Relaxed structures: Pt2AgZn

In Pt2AgZn, one Ag atom in 8 was replaced by Mg, Al or Au. All runs used one cell of 32 atoms, in which the atoms and the lattice relaxed.

Mg substituting for Ag in Pt2AgZn (P4/mmm), 1 in 8, relaxed in PBE:
{"group": "I4/mmm", "cell": {"a": 8.106, "c": 15.143}, "sites": [["Ag", "2b", 0, 0, 0.5], ["Ag", "4c", 0, 0.5, 0], ["Ag", "8h", 0.2495, 0.2495, 0.5], ["Mg", "2a", 0, 0, 0], ["Pt", "16n", 0, 0.2487, 0.1351], ["Pt", "16n", 0, 0.2502, 0.363], ["Zn", "4d", 0, 0.5, 0.25], ["Zn", "4e", 0, 0, 0.2496], ["Zn", "8f", 0.25, 0.25, 0.25]]}

Al substituting for Ag in Pt2AgZn (P4/mmm), 1 in 8, relaxed in PBE:
{"group": "I4/mmm", "cell": {"a": 8.131, "c": 14.958}, "sites": [["Ag", "2b", 0, 0, 0.5], ["Ag", "4c", 0, 0.5, 0], ["Ag", "8h", 0.2471, 0.2471, 0.5], ["Al", "2a", 0, 0, 0], ["Pt", "16n", 0, 0.2451, 0.1316], ["Pt", "16n", 0, 0.2512, 0.3622], ["Zn", "4d", 0, 0.5, 0.25], ["Zn", "4e", 0, 0, 0.2499], ["Zn", "8f", 0.25, 0.25, 0.25]]}

Au substituting for Ag in Pt2AgZn (P4/mmm), 1 in 8, relaxed in PBE:
{"group": "I4/mmm", "cell": {"a": 8.105, "c": 15.188}, "sites": [["Ag", "2b", 0, 0, 0.5], ["Ag", "4c", 0, 0.5, 0], ["Ag", "8h", 0.2488, 0.2488, 0.5], ["Au", "2a", 0, 0, 0], ["Pt", "16n", 0, 0.2497, 0.1362], ["Pt", "16n", 0, 0.2501, 0.363], ["Zn", "4d", 0, 0.5, 0.25], ["Zn", "4e", 0, 0, 0.2501], ["Zn", "8f", 0.25, 0.25, 0.25]]}
